Relaxed structures: ScNi4As2

Films of ScNi4As2 with (001) faces were cut to different thicknesses. Each has the bulk's composition, and bare surfaces. The in-plane lattice was held at the bulk's, and all atoms relaxed.

The (001) surface of ScNi4As2 (P42/mnm), 3.7 Å film, relaxed in r2SCAN:
14
Lattice="7.0459 0 0 0 7.0459 0 0 0 14.8533" pbc="T T F"
As 2.017 2.017 6.145
As 5.029 5.029 6.145
Sc 0 0 6.842
Ni 4.084 1.298 6.799
Ni 5.748 2.962 6.799
Ni 1.298 4.084 6.799
Ni 2.962 5.748 6.799
Sc 3.523 3.523 8.011
Ni 2.225 0.561 8.054
Ni 0.561 2.225 8.054
Ni 6.485 4.821 8.054
Ni 4.821 6.485 8.054
As 5.54 1.506 8.708
As 1.506 5.54 8.708

The (001) surface of ScNi4As2 (P42/mnm), 3.7 Å film, relaxed in PBEsol:
14
Lattice="6.9956 0 0 0 6.9956 0 0 0 14.8533" pbc="T T F"
As 1.989 1.989 6.164
As 5.007 5.007 6.164
Ni 4.072 1.257 6.763
Ni 5.738 2.924 6.763
Ni 1.257 4.072 6.763
Ni 2.924 5.738 6.763
Sc 0 0 6.872
Sc 3.498 3.498 7.981
Ni 2.241 0.574 8.09
Ni 0.574 2.241 8.09
Ni 6.422 4.755 8.09
Ni 4.755 6.422 8.09
As 5.487 1.509 8.689
As 1.509 5.487 8.689

The (001) surface of ScNi4As2 (P42/mnm), 5.6 Å film, relaxed in r2SCAN:
21
Lattice="7.0459 0 0 0 7.0459 0 0 0 16.7066" pbc="T T F"
As 1.929 1.929 6.345
As 5.117 5.117 6.345
Sc 0 0 6.627
Ni 4.084 1.111 6.671
Ni 5.935 2.961 6.671
Ni 1.111 4.084 6.671
Ni 2.961 5.935 6.671
Ni 2.378 0.648 8.353
As 5.542 1.503 8.353
Ni 0.648 2.378 8.353
Sc 3.523 3.523 8.353
Ni 6.398 4.668 8.353
As 1.503 5.542 8.353
Ni 4.668 6.398 8.353
Ni 4.084 1.111 10.035
Ni 5.935 2.961 10.035
Ni 1.111 4.084 10.035
Ni 2.961 5.935 10.035
Sc 0 0 10.079
As 1.929 1.929 10.361
As 5.117 5.117 10.361

The (001) surface of ScNi4As2 (P42/mnm), 5.6 Å film, relaxed in PBEsol:
21
Lattice="6.9956 0 0 0 6.9956 0 0 0 16.7066" pbc="T T F"
As 1.922 1.922 6.349
As 5.074 5.074 6.349
Sc 0 0 6.645
Ni 4.076 1.091 6.649
Ni 5.905 2.919 6.649
Ni 1.091 4.076 6.649
Ni 2.919 5.905 6.649
Ni 2.382 0.659 8.353
As 5.504 1.492 8.353
Ni 0.659 2.382 8.353
Sc 3.498 3.498 8.353
Ni 6.336 4.613 8.353
As 1.492 5.504 8.353
Ni 4.613 6.336 8.353
Sc 0 0 10.061
Ni 4.076 1.091 10.058
Ni 5.905 2.919 10.058
Ni 1.091 4.076 10.058
Ni 2.919 5.905 10.058
As 1.922 1.922 10.357
As 5.074 5.074 10.357

The (001) surface of ScNi4As2 (P42/mnm), 7.4 Å film, relaxed in r2SCAN:
28
Lattice="7.0459 0 0 0 7.0459 0 0 0 18.5598" pbc="T T F"
As 1.912 1.912 6.323
As 5.134 5.134 6.323
Sc 0 0 6.672
Ni 4.109 1.132 6.675
Ni 5.914 2.937 6.675
Ni 1.132 4.109 6.675
Ni 2.937 5.914 6.675
Sc 3.523 3.523 8.09
Ni 2.402 0.631 8.354
As 5.547 1.499 8.404
Ni 0.631 2.402 8.354
Ni 6.415 4.644 8.354
As 1.499 5.547 8.404
Ni 4.644 6.415 8.354
Ni 4.154 1.121 10.206
As 2.024 2.024 10.156
Ni 5.925 2.892 10.206
Ni 1.121 4.154 10.206
As 5.022 5.022 10.156
Ni 2.892 5.925 10.206
Sc 0 0 10.47
Ni 2.391 0.586 11.884
Ni 0.586 2.391 11.884
Sc 3.523 3.523 11.888
Ni 6.46 4.655 11.884
Ni 4.655 6.46 11.884
As 5.434 1.611 12.236
As 1.611 5.434 12.236

The (001) surface of ScNi4As2 (P42/mnm), 7.4 Å film, relaxed in PBEsol:
28
Lattice="6.9956 0 0 0 6.9956 0 0 0 18.5598" pbc="T T F"
As 1.906 1.906 6.335
As 5.09 5.09 6.335
Sc 0 0 6.681
Ni 4.094 1.11 6.653
Ni 5.886 2.902 6.653
Ni 1.11 4.094 6.653
Ni 2.902 5.886 6.653
Sc 3.498 3.498 8.145
Ni 2.401 0.64 8.354
As 5.506 1.49 8.397
Ni 0.64 2.401 8.354
Ni 6.356 4.595 8.354
As 1.49 5.506 8.397
Ni 4.595 6.356 8.354
Ni 4.138 1.097 10.206
As 2.008 2.008 10.163
Ni 5.899 2.858 10.206
Ni 1.097 4.138 10.206
As 4.988 4.988 10.163
Ni 2.858 5.899 10.206
Sc 0 0 10.415
Ni 2.388 0.596 11.907
Ni 0.596 2.388 11.907
Sc 3.498 3.498 11.878
Ni 6.399 4.608 11.907
Ni 4.608 6.399 11.907
As 5.404 1.592 12.225
As 1.592 5.404 12.225

The (001) surface of ScNi4As2 (P42/mnm), 9.3 Å film, relaxed in r2SCAN:
35
Lattice="7.0459 0 0 0 7.0459 0 0 0 20.4131" pbc="T T F"
As 1.914 1.914 6.351
As 5.131 5.131 6.351
Sc 0 0 6.662
Ni 4.107 1.128 6.667
Ni 5.918 2.939 6.667
Ni 1.128 4.107 6.667
Ni 2.939 5.918 6.667
Sc 3.523 3.523 8.141
Ni 2.402 0.638 8.365
As 5.536 1.51 8.383
Ni 0.638 2.402 8.365
Ni 6.407 4.644 8.365
As 1.51 5.536 8.383
Ni 4.644 6.407 8.365
Sc 0 0 10.207
Ni 4.143 1.085 10.207
As 2.021 2.021 10.207
Ni 5.961 2.903 10.207
Ni 1.085 4.143 10.207
As 5.025 5.025 10.207
Ni 2.903 5.961 10.207
Ni 2.402 0.638 12.048
As 5.536 1.51 12.03
Ni 0.638 2.402 12.048
Ni 6.407 4.644 12.048
As 1.51 5.536 12.03
Ni 4.644 6.407 12.048
Sc 3.523 3.523 12.272
Ni 4.107 1.128 13.747
Ni 5.918 2.939 13.747
Ni 1.128 4.107 13.747
Ni 2.939 5.918 13.747
Sc 0 0 13.751
As 1.914 1.914 14.062
As 5.131 5.131 14.062

The (001) surface of ScNi4As2 (P42/mnm), 9.3 Å film, relaxed in PBEsol:
35
Lattice="6.9956 0 0 0 6.9956 0 0 0 20.4131" pbc="T T F"
As 1.909 1.909 6.355
As 5.087 5.087 6.355
Ni 4.092 1.108 6.649
Ni 5.887 2.904 6.649
Ni 1.108 4.092 6.649
Ni 2.904 5.887 6.649
Sc 0 0 6.675
Sc 3.498 3.498 8.177
Ni 2.396 0.645 8.362
As 5.497 1.498 8.382
Ni 0.645 2.396 8.362
Ni 6.351 4.599 8.362
As 1.498 5.497 8.382
Ni 4.599 6.351 8.362
Sc 0 0 10.207
Ni 4.123 1.071 10.207
As 2.007 2.007 10.207
Ni 5.924 2.872 10.207
Ni 1.071 4.123 10.207
As 4.989 4.989 10.207
Ni 2.872 5.924 10.207
As 5.497 1.498 12.031
As 1.498 5.497 12.031
Ni 2.396 0.645 12.051
Ni 0.645 2.396 12.051
Ni 6.351 4.599 12.051
Ni 4.599 6.351 12.051
Sc 3.498 3.498 12.236
Sc 0 0 13.738
Ni 4.092 1.108 13.764
Ni 5.887 2.904 13.764
Ni 1.108 4.092 13.764
Ni 2.904 5.887 13.764
As 1.909 1.909 14.058
As 5.087 5.087 14.058
